Relaxed structures: BaNi2P4

In BaNi2P4, a fraction x of the Ni atoms was replaced by Cu. Every composition used one cell of 14 atoms with 4 of these sites, and the atoms and the lattice relaxed.

BaNi2P4 (I4/mmm), relaxed in r2SCAN (VASP):
{"group": "I4/mmm", "cell": {"a": 6.526, "c": 5.75}, "sites": [["Ba", "2a", 0, 0, 0], ["Ni", "4d", 0, 0.5, 0.25], ["P", "8j", 0, 0.2428, 0.5]]}

BaNi2P4 (I4/mmm), relaxed in PBEsol (VASP):
{"group": "I4/mmm", "cell": {"a": 6.507, "c": 5.68}, "sites": [["Ba", "2a", 0, 0, 0], ["Ni", "4d", 0, 0.5, 0.25], ["P", "8j", 0, 0.2427, 0.5]]}

BaNi2P4 (I4/mmm), relaxed in SOGGA (VASP):
{"group": "I4/mmm", "cell": {"a": 6.484, "c": 5.643}, "sites": [["Ba", "2a", 0, 0, 0], ["Ni", "4d", 0, 0.5, 0.25], ["P", "8j", 0, 0.2424, 0.5]]}

Ba2CuNi3P8 (P-4m2), relaxed in PBEsol (VASP):
{"group": "P-4m2", "cell": {"a": 6.53, "c": 5.731}, "sites": [["Ba", "2g", 0, 0.5, 0.245], ["Cu", "1a", 0, 0, 0], ["Ni", "1b", 0.5, 0.5, 0], ["Ni", "1c", 0.5, 0.5, 0.5], ["Ni", "1d", 0, 0, 0.5], ["P", "4j", 0, 0.2624, 0.7388], ["P", "4k", 0.2446, 0.5, 0.7477]]}

Ba2CuNi3P8 (P-4m2), relaxed in SOGGA (VASP):
{"group": "P-4m2", "cell": {"a": 6.509, "c": 5.691}, "sites": [["Ba", "2g", 0, 0.5, 0.2449], ["Cu", "1a", 0, 0, 0], ["Ni", "1b", 0.5, 0.5, 0], ["Ni", "1c", 0.5, 0.5, 0.5], ["Ni", "1d", 0, 0, 0.5], ["P", "4j", 0, 0.2627, 0.7389], ["P", "4k", 0.2443, 0.5, 0.7478]]}

BaCuNiP4 (I-4m2), relaxed in r2SCAN (VASP):
{"group": "I-4m2", "cell": {"a": 6.558, "c": 5.887}, "sites": [["Ba", "2a", 0, 0, 0], ["Cu", "2d", 0, 0.5, 0.75], ["Ni", "2c", 0, 0.5, 0.25], ["P", "8i", 0, 0.2398, 0.4912]]}

BaCuNiP4 (I-4m2), relaxed in PBEsol (VASP):
{"group": "I-4m2", "cell": {"a": 6.536, "c": 5.813}, "sites": [["Ba", "2a", 0, 0, 0], ["Cu", "2d", 0, 0.5, 0.75], ["Ni", "2c", 0, 0.5, 0.25], ["P", "8i", 0, 0.2401, 0.491]]}

BaCuNiP4 (I-4m2), relaxed in SOGGA (VASP):
{"group": "I-4m2", "cell": {"a": 6.512, "c": 5.775}, "sites": [["Ba", "2a", 0, 0, 0], ["Cu", "2d", 0, 0.5, 0.75], ["Ni", "2c", 0, 0.5, 0.25], ["P", "8i", 0, 0.2399, 0.4911]]}

Ba2Cu3NiP8 (P-4m2), relaxed in PBEsol (VASP):
{"group": "P-4m2", "cell": {"a": 6.555, "c": 5.899}, "sites": [["Ba", "2g", 0, 0.5, 0.2453], ["Cu", "1a", 0, 0, 0], ["Cu", "1b", 0.5, 0.5, 0], ["Cu", "1c", 0.5, 0.5, 0.5], ["Ni", "1d", 0, 0, 0.5], ["P", "4j", 0, 0.2566, 0.7395], ["P", "4k", 0.2355, 0.5, 0.7485]]}

Ba2Cu3NiP8 (P-4m2), relaxed in SOGGA (VASP):
{"group": "P-4m2", "cell": {"a": 6.531, "c": 5.856}, "sites": [["Ba", "2g", 0, 0.5, 0.2455], ["Cu", "1a", 0, 0, 0], ["Cu", "1b", 0.5, 0.5, 0], ["Cu", "1c", 0.5, 0.5, 0.5], ["Ni", "1d", 0, 0, 0.5], ["P", "4j", 0, 0.2568, 0.7396], ["P", "4k", 0.2354, 0.5, 0.7485]]}

BaCu2P4 (I4/mmm), relaxed in PBEsol (VASP):
{"group": "I4/mmm", "cell": {"a": 6.593, "c": 5.966}, "sites": [["Ba", "2a", 0, 0, 0], ["Cu", "4d", 0, 0.5, 0.25], ["P", "8j", 0, 0.2389, 0.5]]}

BaCu2P4 (I4/mmm), relaxed in SOGGA (VASP):
{"group": "I4/mmm", "cell": {"a": 6.568, "c": 5.923}, "sites": [["Ba", "2a", 0, 0, 0], ["Cu", "4d", 0, 0.5, 0.25], ["P", "8j", 0, 0.2387, 0.5]]}
